Relaxed structures: Ce2PAs

Films of Ce2PAs with (11-20) faces were cut to different thicknesses. Each has the bulk's composition, and bare surfaces. Indices refer to the conventional cell of the ordered crystal (R-3m). On the cubic axes of the simpler crystal in which P and As aren't told apart, (11-20) is of the type {110}. The in-plane lattice was held at the bulk's, and all atoms relaxed.

The (11-20) surface of Ce2PAs (R-3m), 4.1 Å film, spin-polarized, relaxed in PBEsol (VASP):
8
Lattice="7.1037 0.0001 0 -2.3573 6.6841 0 0 0 15.0464" pbc="T T F"
As 3.552 0 6.465
Ce 1.162 1.737 6.615
Ce 3.584 4.947 6.615
P -1.179 3.342 6.726
P 0 0 8.32
Ce 4.763 1.605 8.431
Ce -0.016 5.079 8.431
As 2.373 3.342 8.582
